Crystal record: Au6Sn5 (C2/m)

The starting structure is a calculated one from the Alexandria database (agm005538160).

How was it computed?
PBEsol: plane-wave DFT (our DFT code), gave the structure
HSE06: hybrid DFT (our DFT code), at the PBEsol geometry
MACE-MPA-0: machine-learned potential, relaxed for itself

Computing times, on virtual CPUs of a shared AMD EPYC server
Method | k-points | One run
PBEsol (our DFT code) | 8×7×7 | 3.4 min on 2 CPUs
HSE06 (our DFT code) | 8×7×7 | 4.5 min on 16 CPUs
HSEsol (our DFT code) | 8×7×7 | 5.2 min on 16 CPUs
MACE-MPA-0 | n/a | under 1 s on 1 CPU
One run is the wall time to compute the 11-atom cell from scratch, at fixed geometry with those k-points, plus any analysis of its bands, orbitals and charges, which differs between methods.

A machine-learned potential finds that this structure, once disturbed, distorts and gains at least 10 meV per atom. HSE06 tends to make a metal's bands too wide and its moments too large, so a GGA is often nearer to measurement. The density of states is a broadened average over interpolated bands, and can be 20% or more from the value at the Fermi level itself.

Where are the atoms?
The crystal is monoclinic (C2/m). Its primitive cell in extended XYZ format, in Å:
11
Lattice="0.0405 0 -3.7848 0 -4.1727 0 -14.9476 2.0863 -0.1452" pbc="T T T"
Sn 0 0 0
Sn -8.979 -2.086 -1.913
Sn -5.928 0 -2.017
Sn -3.587 -2.086 -0.091
Sn -11.32 0 -3.839
Au -11.747 -2.086 -1.943
Au -3.16 0 -1.986
Au -6.45 -2.086 -0.147
Au -8.457 0 -3.783
Au -1.309 -2.086 -1.96
Au -13.598 0 -1.97

What does the calculation predict?
Property | Method and value
Formation energy (eV/atom) | PBEsol gives −0.138, MACE-MPA-0 gives −0.129
Volume per atom (Å³) | PBEsol gives 21.46, MACE-MPA-0 gives 22.92
Bulk modulus (GPa) | MACE-MPA-0 gives 55
Density of states within 0.4 eV of E_F (states/eV per atom) | PBEsol gives 0.38, HSE06 gives 0.33

It has no band gap in PBEsol. It has none in HSE06 or HSEsol either. r2SCAN in our DFT code has no result, as its relaxation didn't settle in 14 steps. r2SCAN in the program VASP has no result, as its relaxation didn't settle in 14 steps.

What is known of its stability?
At 0 K, MACE-MPA-0 finds it unstable, with imaginary vibration at the zone centre (down to 34i cm⁻¹).